TbCoGa (Pnma)

The starting structure is Materials Project mp-1103095.

Method
VASP relaxed the atoms and the lattice in PBE, with PBE PAW potentials (Co, Ga_d, Tb_3), a 520 eV cutoff, Gaussian smearing of 0.1 eV and 4×6×4 k-points along the computed cell's own vectors. The spins are collinear and spin–orbit coupling is left out, so no moment has an orbital part. An atom's moment is the part within a sphere round it, so the atoms' moments needn't add up to the cell's.

Computing times, on virtual CPUs of a shared Intel Xeon server
Method | k-points | Work | Runs | Total CPU time
PBE (VASP) | 4×6×4 | 1 cell of 12 atoms, relaxed | 8 | 20 h
A total includes any relaxation, mostly from another method's geometry, and further runs for band edges, spin states, other properties or references, whose cells and meshes can differ.

The 4f electrons of Tb are frozen in the core, as in Tb³⁺, so no computed moment includes theirs. By Hund's rules the free ion has 9 μB, from spin and orbit together, and a crystal's field can lower that. The PBE formation energy is against the pure elements, each relaxed by the same method, and has no fitted corrections. In a test on known compounds, such values lay typically 0.05 eV per atom from measured enthalpies, and over 0.18 in one case of ten. It doesn't show whether the crystal is stable against other compounds.

Results
Property | Method and value
Net spin moment of the 12-atom cell, without the 4f electrons of Tb | PBE gives 0.00 μB
Formation energy | PBE gives −0.469 eV/atom
Volume | PBE gives 17.78 Å³ per atom

In PBE the state given has no atom with a moment of 0.1 μB or more, and no gap or one of under 0.1 eV. Its spins started with sizes of 2.5 μB on Co. The crystal was first relaxed from a start with parallel spins, and two other patterns of signs were then tried at that geometry. Both ended with much the same moments as the first. An order that wasn't tried may lie lower. The relaxation kept the symmetry of the atoms and their starting spins. Any distortions of under 0.02 Å were then averaged out.

Structure
The crystal is orthorhombic, Pnma (No. 62), with a = 6.742 Å, b = 4.144 Å, c = 7.635 Å. These and the sites are of the conventional cell, and the computed one has 12 atoms.

Element | Site | Position | Spin moment in PBE, without the 4f electrons of Tb (μB)
Co | 4c | 0.2764, 1/4, 0.3845 | 0.00
Ga | 4c | 0.1559, 1/4, 0.0659 | 0.00
Tb | 4c | 0.0257, 1/4, 0.6862 | 0.00